Ag2CaSiO4 (I-42m)

Ag2CaSiO4 was derived from Li2CaSiO4 (I-42m) by replacing Li by Ag.

Method
VASP relaxed the cell in r2SCAN, with PBE PAW potentials (O, Si, Ca_sv, Ag), a 520 eV cutoff, Gaussian smearing of 0.1 eV. That geometry also served for BLYP (Quantum ESPRESSO). A copy was also relaxed with PBEsol (VASP) and the machine-learned potential SevenNet-0.

Computing times, on virtual CPUs of a shared Intel Xeon server
Method | k-points | One run
r2SCAN (VASP) | 9×9×9 | not given
PBEsol (VASP) | 9×9×9 | not given
BLYP (Quantum ESPRESSO) | 9×9×9 | 3.9 min on 2 CPUs
r2SCAN+rVV10 (VASP) | 9×9×9 | not given
SevenNet-0 | n/a | under 1 s on 1 CPU
One run is the wall time to compute the 8-atom cell from scratch, at fixed geometry with those k-points, plus any analysis of its bands, orbitals and charges, which differs between methods.

The cell's proportions changed by 28% as it relaxed. A machine-learned potential finds that this structure, once disturbed, distorts and gains at least 23 meV per atom. The density of states is a broadened average over interpolated bands, and can be 20% or more from the value at the Fermi level itself.

Structure
The crystal is tetragonal (I-42m). Its primitive cell in JSON:
{"lattice_angstrom": [[-3.0032, 3.0032, 2.9878], [3.0032, -3.0032, 2.9878], [3.0032, 3.0032, -2.9878]], "species": ["Ag", "Ag", "O", "O", "O", "O", "Si", "Ca"], "fractional": [[0.25, 0.75, 0.5], [0.75, 0.25, 0.5], [0.0129, 0.321, 0.0], [0.321, 0.0129, 0.0], [0.679, 0.679, 0.6919], [0.9871, 0.9871, 0.3081], [0.0, 0.0, 0.0], [0.5, 0.5, 0.0]]}

Properties
Band gap (eV): r2SCAN gives 0.38, PBEsol gives 0.00, BLYP gives 0.13
Formation energy (eV/atom): r2SCAN gives −1.994, PBEsol gives −1.837, SevenNet-0 gives −1.811
Volume per atom (Å³): r2SCAN gives 13.47, PBEsol gives 13.21, SevenNet-0 gives 13.82
Density of states at E_F (states/eV per atom): PBEsol gives 0.03

In r2SCAN the valence edge is mainly Ag d and O p; the conduction edge is mainly Ag s and O s.

Stability
At 0 K, SevenNet-0 finds almost no stiffness against one strain.